Relaxed structures: Ti3GaB

In Ti3GaB, every Ga atom was replaced by Al, In or Pb. Each began in the structure of Ti3GaB, and the atoms and the lattice relaxed within its symmetry.

Ti3GaB (Pm-3m), relaxed in optB88-vdW (VASP):
{"group": "Pm-3m", "cell": {"a": 4.241}, "sites": [["B", "1b", 0.5, 0.5, 0.5], ["Ga", "1a", 0, 0, 0], ["Ti", "3c", 0, 0.5, 0.5]]}

Ti3GaB (Pm-3m), relaxed in LAK (VASP):
{"group": "Pm-3m", "cell": {"a": 4.274}, "sites": [["B", "1b", 0.5, 0.5, 0.5], ["Ga", "1a", 0, 0, 0], ["Ti", "3c", 0, 0.5, 0.5]]}

Ti3GaB (Pm-3m), relaxed in mBEEF (VASP):
{"group": "Pm-3m", "cell": {"a": 4.223}, "sites": [["B", "1b", 0.5, 0.5, 0.5], ["Ga", "1a", 0, 0, 0], ["Ti", "3c", 0, 0.5, 0.5]]}

Ti3GaB (Pm-3m), relaxed in HSE12 (our DFT code):
{"group": "Pm-3m", "cell": {"a": 4.209}, "sites": [["B", "1b", 0.5, 0.5, 0.5], ["Ga", "1a", 0, 0, 0], ["Ti", "3c", 0, 0.5, 0.5]]}

Ti3GaB (Pm-3m), relaxed in LDA (CP2K):
{"group": "Pm-3m", "cell": {"a": 4.165}, "sites": [["B", "1b", 0.5, 0.5, 0.5], ["Ga", "1a", 0, 0, 0], ["Ti", "3c", 0, 0.5, 0.5]]}

Ti3AlB (Pm-3m), relaxed in r2SCAN (our DFT code):
{"group": "Pm-3m", "cell": {"a": 4.257}, "sites": [["Al", "1a", 0, 0, 0], ["B", "1b", 0.5, 0.5, 0.5], ["Ti", "3c", 0, 0.5, 0.5]]}

Ti3AlB (Pm-3m), relaxed in LAK (VASP):
{"group": "Pm-3m", "cell": {"a": 4.287}, "sites": [["Al", "1a", 0, 0, 0], ["B", "1b", 0.5, 0.5, 0.5], ["Ti", "3c", 0, 0.5, 0.5]]}

Ti3AlB (Pm-3m), relaxed in mBEEF (VASP):
{"group": "Pm-3m", "cell": {"a": 4.247}, "sites": [["Al", "1a", 0, 0, 0], ["B", "1b", 0.5, 0.5, 0.5], ["Ti", "3c", 0, 0.5, 0.5]]}

Ti3AlB (Pm-3m), relaxed in HSE12 (our DFT code):
{"group": "Pm-3m", "cell": {"a": 4.23}, "sites": [["Al", "1a", 0, 0, 0], ["B", "1b", 0.5, 0.5, 0.5], ["Ti", "3c", 0, 0.5, 0.5]]}

Ti3AlB (Pm-3m), relaxed in HSE06 (our DFT code):
{"group": "Pm-3m", "cell": {"a": 4.238}, "sites": [["Al", "1a", 0, 0, 0], ["B", "1b", 0.5, 0.5, 0.5], ["Ti", "3c", 0, 0.5, 0.5]]}

Ti3AlB (Pm-3m), relaxed in LDA (CP2K):
{"group": "Pm-3m", "cell": {"a": 4.19}, "sites": [["Al", "1a", 0, 0, 0], ["B", "1b", 0.5, 0.5, 0.5], ["Ti", "3c", 0, 0.5, 0.5]]}

Ti3InB (Pm-3m), relaxed in LAK (VASP):
{"group": "Pm-3m", "cell": {"a": 4.362}, "sites": [["B", "1b", 0.5, 0.5, 0.5], ["In", "1a", 0, 0, 0], ["Ti", "3c", 0, 0.5, 0.5]]}

Ti3InB (Pm-3m), relaxed in mBEEF (VASP):
{"group": "Pm-3m", "cell": {"a": 4.309}, "sites": [["B", "1b", 0.5, 0.5, 0.5], ["In", "1a", 0, 0, 0], ["Ti", "3c", 0, 0.5, 0.5]]}

Ti3InB (Pm-3m), relaxed in HSE12 (our DFT code):
{"group": "Pm-3m", "cell": {"a": 4.29}, "sites": [["B", "1b", 0.5, 0.5, 0.5], ["In", "1a", 0, 0, 0], ["Ti", "3c", 0, 0.5, 0.5]]}

Ti3PbB (Pm-3m), relaxed in r2SCAN (our DFT code):
{"group": "Pm-3m", "cell": {"a": 4.335}, "sites": [["B", "1b", 0.5, 0.5, 0.5], ["Pb", "1a", 0, 0, 0], ["Ti", "3c", 0, 0.5, 0.5]]}

Ti3PbB (Pm-3m), relaxed in optB88-vdW (VASP):
{"group": "Pm-3m", "cell": {"a": 4.345}, "sites": [["B", "1b", 0.5, 0.5, 0.5], ["Pb", "1a", 0, 0, 0], ["Ti", "3c", 0, 0.5, 0.5]]}

Ti3PbB (Pm-3m), relaxed in LAK (VASP):
{"group": "Pm-3m", "cell": {"a": 4.383}, "sites": [["B", "1b", 0.5, 0.5, 0.5], ["Pb", "1a", 0, 0, 0], ["Ti", "3c", 0, 0.5, 0.5]]}

Ti3PbB (Pm-3m), relaxed in mBEEF (VASP):
{"group": "Pm-3m", "cell": {"a": 4.327}, "sites": [["B", "1b", 0.5, 0.5, 0.5], ["Pb", "1a", 0, 0, 0], ["Ti", "3c", 0, 0.5, 0.5]]}

Ti3PbB (Pm-3m), relaxed in HSE06 (our DFT code):
{"group": "Pm-3m", "cell": {"a": 4.313}, "sites": [["B", "1b", 0.5, 0.5, 0.5], ["Pb", "1a", 0, 0, 0], ["Ti", "3c", 0, 0.5, 0.5]]}

Ti3PbB (Pm-3m), relaxed in LDA (CP2K):
{"group": "Pm-3m", "cell": {"a": 4.256}, "sites": [["B", "1b", 0.5, 0.5, 0.5], ["Pb", "1a", 0, 0, 0], ["Ti", "3c", 0, 0.5, 0.5]]}

Ti3PbB (Pm-3m), held on the lattice of Ti3GaB, spin-polarized, relaxed in r2SCAN (our DFT code):
{"group": "Pm-3m", "cell": {"a": 4.233}, "sites": [["B", "1b", 0.5, 0.5, 0.5], ["Pb", "1a", 0, 0, 0], ["Ti", "3c", 0, 0.5, 0.5]]}

Ti3PbB (Pm-3m), held on the lattice of Ti3GaB, spin-polarized, relaxed in PBEsol (our DFT code):
{"group": "Pm-3m", "cell": {"a": 4.205}, "sites": [["B", "1b", 0.5, 0.5, 0.5], ["Pb", "1a", 0, 0, 0], ["Ti", "3c", 0, 0.5, 0.5]]}

Ti3PbB (Pm-3m), held on the lattice of Ti3GaB, spin-polarized, relaxed in LAK (VASP):
{"group": "Pm-3m", "cell": {"a": 4.274}, "sites": [["B", "1b", 0.5, 0.5, 0.5], ["Pb", "1a", 0, 0, 0], ["Ti", "3c", 0, 0.5, 0.5]]}

Ti3PbB (Pm-3m), held on the lattice of Ti3GaB, spin-polarized, relaxed in mBEEF (VASP):
{"group": "Pm-3m", "cell": {"a": 4.223}, "sites": [["B", "1b", 0.5, 0.5, 0.5], ["Pb", "1a", 0, 0, 0], ["Ti", "3c", 0, 0.5, 0.5]]}

Ti3PbB (Pm-3m), held on the lattice of Ti3GaB, spin-polarized, relaxed in LDA (CP2K):
{"group": "Pm-3m", "cell": {"a": 4.165}, "sites": [["B", "1b", 0.5, 0.5, 0.5], ["Pb", "1a", 0, 0, 0], ["Ti", "3c", 0, 0.5, 0.5]]}
